ScNi7O12 (Im-3)

This crystal was derived from LuNi7O12 (Im-3) by replacing Lu by Sc.

Method
Structure relaxed by r2SCAN in the program VASP. Relaxed separately: PBEsol (VASP), the machine-learned potential CHGNet 0.3.0 and N12 (VASP).

Computing times, on virtual CPUs of a shared Intel Xeon server
Method | k-points | One run
r2SCAN (VASP) | 7×7×7 | not given
PBEsol (VASP) | 7×7×7 | not given
N12 (VASP) | 7×7×7 | not given
CHGNet 0.3.0 | n/a | 1 s on 1 CPU
PBEsol+DMFT (w2dynamics) | 8×8×8 | 16 min on 8 CPUs
One run is the wall time to compute the 20-atom cell from scratch, at fixed geometry with those k-points, plus any analysis of its bands, orbitals and charges, which differs between methods. DMFT's k-points and times are for primitive cells, which can have fewer atoms, and one run covers its bands and all the iterations of its loop.

A machine-learned potential finds that this structure, once disturbed, distorts and gains at least 24 meV per atom. r2SCAN tends to overstate a metal's moments. r2SCAN often misses the gap of magnetic compounds like this one. N12 is a nonseparable gradient functional of the Minnesota family, fitted to molecules and solids. The density of states is a broadened average over interpolated bands, and can be 20% or more from the value at the Fermi level itself. The spins were started parallel, and another order may lie lower.

Structure
The crystal is cubic, Im-3 (No. 204), with a = 7.100 Å. Its sites are O 24g (0, 0.303, 0.172); Ni 6b (0, 0, 1/2), 8c (1/4, 1/4, 1/4); Sc 2a (0, 0, 0).

Properties
Formation energy (eV/atom): r2SCAN gives −1.341
Spin moment per atom (μB): r2SCAN gives 0.32, PBEsol gives 0.00, N12 gives 0.00
Volume per atom (Å³): r2SCAN gives 8.95, CHGNet 0.3.0 gives 9.43
Density of states within 0.4 eV of E_F (states/eV per atom): r2SCAN gives 0.34, PBEsol gives 0.70, N12 gives 0.66

It has no band gap in r2SCAN, and the states at the Fermi level are mainly Ni d and O p. Dynamical mean-field theory (PBEsol+DMFT in w2dynamics; U = 8.9 eV and J = 0.93 eV on Ni d; a static U of 8 eV on O p; no 4f states) describes the paramagnet at 600 K. Such results depend on U and J, and some true Mott insulators stay metals. The paramagnet is a metal whose carriers scatter off the localised d electrons of Ni, so no mass enhancement is given. It has unscreened d moments of up to 1.1 μB. These are doubtful, since the loop parted the Ni sites' d counts by 0.6 electrons, which may be an artefact of its fixed density.

Stability
At 0 K, CHGNet 0.3.0 finds it unstable, with imaginary vibration at the zone centre (down to 154i cm⁻¹).